Relaxed structures: TaVRu2

Films of TaVRu2 with (110) faces were cut to different thicknesses. Each has the bulk's composition, and bare surfaces. The in-plane lattice was held at the bulk's, and all atoms relaxed.

The (110) surface of TaVRu2 (P4/mmm), 4.1 Å film, relaxed in PBEsol (GPAW):
8
Lattice="6.6976 0 0 0 4.1395 0 0 0 15.0661" pbc="T T F"
Ta 0 0 6.482
V 3.349 0 6.612
Ru 1.722 2.07 6.589
Ru 4.976 2.07 6.589
Ru 1.722 0 8.477
Ru 4.976 0 8.477
V 3.349 2.07 8.454
Ta 0 2.07 8.585

The (110) surface of TaVRu2 (P4/mmm), 6.2 Å film, relaxed in PBEsol (GPAW):
12
Lattice="6.6976 0 0 0 4.1395 0 0 0 17.1323" pbc="T T F"
V 3.349 0 6.47
Ta 0 0 6.592
Ru 1.828 2.07 6.581
Ru 4.869 2.07 6.581
Ru 1.907 0 8.566
Ru 4.791 0 8.566
Ta 0 2.07 8.566
V 3.349 2.07 8.566
Ta 0 0 10.54
Ru 1.828 2.07 10.552
Ru 4.869 2.07 10.552
V 3.349 0 10.663

The (110) surface of TaVRu2 (P4/mmm), 8.3 Å film, relaxed in PBEsol (GPAW):
16
Lattice="6.6976 0 0 0 4.1395 0 0 0 19.1984" pbc="T T F"
V 3.349 0 6.425
Ta 0 0 6.637
Ru 1.811 2.07 6.579
Ru 4.886 2.07 6.579
V 3.349 2.07 8.5
Ru 1.915 0 8.571
Ru 4.782 0 8.571
Ta 0 2.07 8.637
Ta 0 0 10.561
Ru 1.915 2.07 10.627
Ru 4.782 2.07 10.627
V 3.349 0 10.698
Ru 1.811 0 12.619
Ru 4.886 0 12.619
Ta 0 2.07 12.561
V 3.349 2.07 12.774
